Relaxed structures: InGaTe2

One point defect at a time was put into InGaTe2: Ga-on-Te antisite (next to 3 In); Te vacancy (next to 3 Ga); In vacancy. The perfect cell has 32 atoms. Its lattice was held, and the atoms relaxed.

A neutral Ga-on-Te antisite (next to 3 In) in InGaTe2 (P-6m2), 32-atom cell, spin-polarized, relaxed in PBE+D3(BJ) (GPAW):
{"group": "P3m1", "cell": {"a": 8.38, "c": 16.999}, "sites": [["Ga", "1a", 0, 0, 0.4274], ["Ga", "1a", 0, 0, 0.572], ["Ga", "1a", 0, 0, 0.7944], ["Ga", "3d", 0.5003, 0.0006, 0.5766], ["Ga", "3d", 0.5008, 0.0016, 0.4309], ["In", "1c", "2/3", "1/3", 0.0823], ["In", "1c", "2/3", "1/3", 0.9184], ["In", "3d", 0.1427, 0.2855, 0.9132], ["In", "3d", 0.1647, 0.3294, 0.0787], ["Te", "1a", 0, 0, 0.1693], ["Te", "1b", "1/3", "2/3", 0.3596], ["Te", "1b", "1/3", "2/3", 0.6479], ["Te", "3d", 0.0031, 0.5016, 0.166], ["Te", "3d", 0.0057, 0.5028, 0.8379], ["Te", "3d", 0.3285, 0.1643, 0.6491], ["Te", "3d", 0.3354, 0.1677, 0.357]]}

A neutral Te vacancy (next to 3 Ga) in InGaTe2 (P-6m2), 32-atom cell, relaxed in PBE+D3(BJ) (GPAW):
31
Lattice="8.3798 0 0 -4.1899 7.2571 0 0 0 16.9988" pbc="T T T"
In 4.177 0.005 1.394
In 8.367 0.008 1.417
In 2.079 3.633 1.416
In 6.274 3.633 1.416
Te 2.085 1.214 2.87
Te 6.269 1.214 2.87
Te -0.013 4.847 2.871
Te 4.177 4.843 2.868
Te 4.177 2.436 6.006
Te -2.118 6.049 6.005
Te 2.092 6.049 6.005
Te -0.013 2.426 6.149
Ga 2.108 1.201 7.277
Ga 6.246 1.201 7.277
Ga 4.177 4.844 7.254
Ga -0.013 4.876 7.274
Ga 2.827 0.783 9.56
Ga 5.527 0.783 9.56
Ga -0.013 5.7 9.56
Ga 4.177 4.842 9.716
Te 4.177 2.521 11.112
Te -2.192 6.002 11.111
Te 2.166 6.002 11.111
Te 2.067 1.224 14.167
Te 6.287 1.224 14.167
Te -0.013 4.826 14.167
Te 4.177 4.844 14.212
In 4.177 0.006 15.608
In 8.367 0.018 15.652
In 2.071 3.628 15.652
In 6.283 3.628 15.652

A neutral In vacancy in InGaTe2 (P-6m2), 32-atom cell, relaxed in PBE+D3(BJ) (GPAW):
{"group": "P-6m2", "cell": {"a": 8.38, "c": 16.999}, "sites": [["Ga", "2h", "1/3", "2/3", 0.0728], ["Ga", "6n", 0.3364, 0.1682, 0.0728], ["In", "1b", 0, 0, 0.5], ["In", "6n", 0.0086, 0.5043, 0.418], ["Te", "2h", "1/3", "2/3", 0.3259], ["Te", "2i", "2/3", "1/3", 0.1486], ["Te", "6n", 0.166, 0.332, 0.1447], ["Te", "6n", 0.2909, 0.1454, 0.3604]]}
